Computed properties of ZnRh2Pt (I4/mmm)

This crystal was derived from IrRh2Pt (I4/mmm) by replacing Ir by Zn.

Method
Structure relaxed by r2SCAN in our DFT code. Relaxed separately: PBEsol (our DFT code).

Computing times, on virtual CPUs of a shared AMD EPYC server
Method | k-points | One run
r2SCAN (our DFT code) | 13×13×13 | 55 s on 1 CPU
PBEsol (our DFT code) | 13×13×13 | 39 s on 1 CPU
OFR2 (VASP) | 13×13×13 | not given
r2SCAN+SOC (our DFT code) | 13×13×13 | 95 s on 1 CPU
HSE06 (our DFT code) | 11×11×11 | 30 s on 8 CPUs
PBEsol+DMFT (w2dynamics) | 16×16×16 | not given
One run is the wall time to compute the 4-atom cell from scratch, at fixed geometry with those k-points, plus any analysis of its bands, orbitals and charges, which differs between methods. DMFT's k-points and times are for primitive cells, which can have fewer atoms, and one run covers its bands and all the iterations of its loop.

The plasma energy is the unscreened one, from the bands' slopes on the Fermi surface, which was sampled on a fine grid of its own, and not on the k-mesh. It is not the plasmon's energy, which is shifted by transitions between bands. Among metals that have been measured, Drude fits to optical data mostly come within 10% of such values for simple and noble metals. They are up to about 40% lower for transition metals and their compounds, and lower still for strongly correlated ones. The mean over directions is a root mean square. Spin-orbit coupling can matter with Pt: in tests on metals with 5d elements, it lowered the plasma energy by 5% typically and 17% at most. The resistivity is only the part that phonons cause in a perfect, ordered crystal, by the Boltzmann equation with harmonic phonons and no thermal expansion. In tests, half of 74 compounds measured 1.1 to 2 times r2SCAN's value, or 1.2 to 2.1 times PBEsol's, in part from their defects. A quarter measured more, carbides often several times as much, and a few about a third less than was computed. Spin-orbit coupling is left out, and can matter with Pt: in tests with Ta, W, Re, Ir and Pt, leaving it out put the resistivity 4 to 36% low. The mean over directions is the inverse of the mean conductivity, and is near a polycrystal's value.

Structure
data_ZnRh2Pt
_symmetry_space_group_name_H-M 'I4/mmm'
_symmetry_Int_Tables_number 139
_cell_length_a 3.861
_cell_length_b 3.861
_cell_length_c 7.513
_cell_angle_alpha 90
_cell_angle_beta 90
_cell_angle_gamma 90
loop_
_atom_site_label
_atom_site_fract_x
_atom_site_fract_y
_atom_site_fract_z
Rh1 0 0.5 0.25
Zn1 0 0 0
Pt1 0 0 0.5

Properties
Property | Method and value
Formation energy (eV/atom) | r2SCAN gives −0.234, PBEsol gives −0.199
Volume per atom (Å³) | r2SCAN gives 14.00, PBEsol gives 13.78
Resistivity from phonons at 300 K (mean over directions), in μΩ cm | r2SCAN gives 52.4, PBEsol gives 47.5
Drude plasma energy (mean over directions), in eV | r2SCAN gives 2.89, PBEsol gives 3.09

It has no band gap in r2SCAN, and the states at the Fermi level are mainly Rh d and Pt d. It has none in HSE06 either. Dynamical mean-field theory (PBEsol+DMFT in w2dynamics; U = 4.5 eV and J = 0.67 eV on Rh d) describes the paramagnet at 600 K. Such results depend on U and J. The paramagnet is a Fermi liquid. It has a mass enhancement of 1.2 and no large unscreened d moment.

Stability
At 0 K, r2SCAN finds no imaginary vibration in a supercell of 500 atoms.